Relaxed structures: AgCuS

In AgCuS, every Cu atom was replaced by Au or Hg. Each began in the structure of AgCuS, and the atoms and the lattice relaxed within its symmetry.

AgCuS (Cmcm), relaxed in LDA (SIESTA) (doubtful: it relaxed to a cell whose proportions differ from the given one's by over 8%):
{"group": "Cmcm", "cell": {"a": 4.018, "b": 6.464, "c": 7.487}, "sites": [["Ag", "4a", 0, 0, 0], ["Cu", "4c", 0, 0.4013, 0.75], ["S", "4c", 0, 0.2459, 0.25]]}

AgAuS (Cmcm), relaxed in LDA (SIESTA) (doubtful: it relaxed to a cell whose proportions differ from the given one's by over 8%):
{"group": "Cmcm", "cell": {"a": 4.583, "b": 6.906, "c": 6.922}, "sites": [["Ag", "4a", 0, 0, 0], ["Au", "4c", 0, 0.3609, 0.75], ["S", "4c", 0, 0.2528, 0.25]]}

AgHgS (Cmcm), unstable to distortion according to a learned potential, relaxed in PBEsol (VASP):
{"group": "Cmcm", "cell": {"a": 4.525, "b": 8.945, "c": 7.15}, "sites": [["Ag", "4a", 0, 0, 0], ["Hg", "4c", 0, 0.4796, 0.75], ["S", "4c", 0, 0.1787, 0.75]]}

AgHgS (Cmcm), unstable to distortion according to a learned potential, relaxed in r2SCAN (VASP) (doubtful: it relaxed to a cell whose proportions differ from the given one's by over 8%):
{"group": "Cmcm", "cell": {"a": 4.389, "b": 9.445, "c": 7.546}, "sites": [["Ag", "4a", 0, 0, 0], ["Hg", "4c", 0, 0.4372, 0.75], ["S", "4c", 0, 0.1571, 0.75]]}
